Relaxed structures: Y4MgZnS8

The amount of P in Y4MgZnS8 was varied, by putting it in place of one S atom (next to 1 Zn) in cells of 28 and 14 atoms. In each cell the atoms and the lattice relaxed.

Y4MgZnS8 (F-43m), relaxed in r2SCAN (VASP):
{"group": "F-43m", "cell": {"a": 11.052}, "sites": [["Mg", "4d", 0.25, 0.25, 0.75], ["S", "16e", 0.1208, 0.1208, 0.6208], ["S", "16e", 0.1262, 0.1262, 0.1262], ["Y", "16e", 0.125, 0.125, 0.375], ["Zn", "4a", 0, 0, 0]]}

Y4MgZnS8 (F-43m), relaxed in LDA (GPAW):
{"group": "F-43m", "cell": {"a": 10.843}, "sites": [["Mg", "4d", 0.25, 0.25, 0.75], ["S", "16e", 0.1205, 0.1205, 0.6205], ["S", "16e", 0.1255, 0.1255, 0.1255], ["Y", "16e", 0.1253, 0.1253, 0.3747], ["Zn", "4a", 0, 0, 0]]}

P substituting for S (next to 1 Zn) in Y4MgZnS8 (F-43m), 6.25% P, spin-polarized, relaxed in r2SCAN (VASP):
28
Lattice="0.0483 -5.5355 -5.5355 0 -5.5521 5.5521 -11.036 0.0484 0.0484" pbc="T T T"
S -4.111 -6.805 -4.154
S -6.832 -4.167 -4.167
P -1.277 -4.181 -4.181
Y -4.151 -4.079 -4.079
Mg -2.716 -8.295 -2.743
Mg -8.267 -2.727 -2.727
Y -9.644 -6.919 -1.367
S -6.879 -6.913 -1.361
S -1.365 -1.42 -1.42
S -4.111 -9.706 -1.253
S -1.315 -6.869 -1.317
S -9.702 -4.187 -1.327
Y -1.395 -4.162 -1.338
S -4.134 -4.091 -1.343
S -6.829 -1.3 -1.3
Y -4.104 -1.333 -1.333
Zn -5.514 -5.515 0.037
Zn -11.015 0.032 0.032
S -9.702 -6.879 1.365
Y -1.395 -6.89 1.39
S -1.314 -4.184 1.368
Y -9.617 -4.146 1.406
S -6.875 -4.113 1.439
S -9.61 -1.411 1.421
Y -6.888 -1.363 1.421
S -4.134 -6.895 1.461
S -9.61 -4.132 4.141
Y -6.888 -4.131 4.189

P substituting for S (next to 1 Zn) in Y4MgZnS8 (F-43m), 6.25% P, spin-polarized, relaxed in PBEsol (VASP):
28
Lattice="0.0405 -5.4955 -5.4955 0 -5.4704 5.4704 -10.975 0.0405 0.0405" pbc="T T T"
Zn -10.917 -5.448 -5.448
P -1.316 -4.151 -4.151
S -4.117 -6.762 -4.141
S -6.802 -4.147 -4.147
Y -4.129 -4.063 -4.063
Mg -8.219 -2.714 -2.714
Y -9.589 -6.852 -1.382
S -6.852 -6.843 -1.372
S -1.363 -1.394 -1.394
S -4.117 -9.611 -1.291
S -1.302 -6.802 -1.332
S -9.655 -4.154 -1.326
S -4.1 -4.062 -1.345
Y -1.379 -4.1 -1.345
S -6.784 -1.297 -1.297
Y -4.087 -1.334 -1.334
Zn -5.477 -5.464 0.007
S -9.655 -6.796 1.317
S -1.293 -4.139 1.332
S -4.1 -6.815 1.408
Y -1.379 -6.815 1.37
Y -9.556 -4.1 1.37
S -6.842 -4.076 1.395
S -9.561 -1.389 1.39
Y -6.854 -1.35 1.395
Mg -2.749 -2.725 2.746
S -9.561 -4.081 4.082
Y -6.854 -4.075 4.121

P substituting for S (next to 1 Zn) in Y4MgZnS8 (F-43m), 12.5% P, spin-polarized, relaxed in r2SCAN (VASP):
14
Lattice="-0.0661 5.5754 5.5754 5.5093 0 5.5093 5.5093 5.5093 0" pbc="T T T"
Mg 2.729 2.78 2.78
Y 6.879 4.139 4.139
S 4.155 4.208 4.208
Y 4.075 6.944 4.198
S 6.81 6.864 4.208
Zn 11.017 5.511 5.511
Y 4.075 4.198 6.944
S 6.81 4.208 6.864
S 4.108 6.911 6.911
Y 6.82 6.944 6.944
P 9.662 6.865 6.865
S 6.857 9.67 6.959
S 6.857 6.959 9.67
S 9.568 9.67 9.67

P substituting for S (next to 1 Zn) in Y4MgZnS8 (F-43m), 12.5% P, spin-polarized, relaxed in PBEsol (VASP):
14
Lattice="-0.0771 5.5295 5.5295 5.4524 0 5.4524 5.4524 5.4524 0" pbc="T T T"
Mg 2.702 2.75 2.75
Y 6.809 4.096 4.096
S 4.112 4.173 4.173
S 6.732 6.793 4.173
Y 4.025 6.88 4.158
Zn 10.902 5.455 5.455
S 6.732 4.173 6.793
S 4.061 6.844 6.844
P 9.554 6.804 6.804
Y 4.025 4.158 6.88
Y 6.747 6.88 6.88
S 6.773 9.585 6.897
S 6.773 6.897 9.585
S 9.461 9.585 9.585

P substituting for S (next to 1 Zn) in Y4MgZnS8 (F-43m), 12.5% P, spin-polarized, relaxed in LDA (GPAW) (doubtful):
14
Lattice="-0.0981 5.4804 5.4804 5.3823 0 5.3823 5.3823 5.3823 0" pbc="T T T"
Mg 2.669 2.713 2.713
Y 6.72 4.045 4.045
S 4.049 4.124 4.124
S 6.641 6.716 4.124
Y 3.958 6.807 4.113
Zn 10.755 5.392 5.392
S 6.641 4.124 6.716
P 9.423 6.723 6.723
Y 3.958 4.113 6.807
S 3.991 6.774 6.774
Y 6.652 6.807 6.807
S 6.658 9.489 6.821
S 6.658 6.821 9.489
S 9.326 9.489 9.489
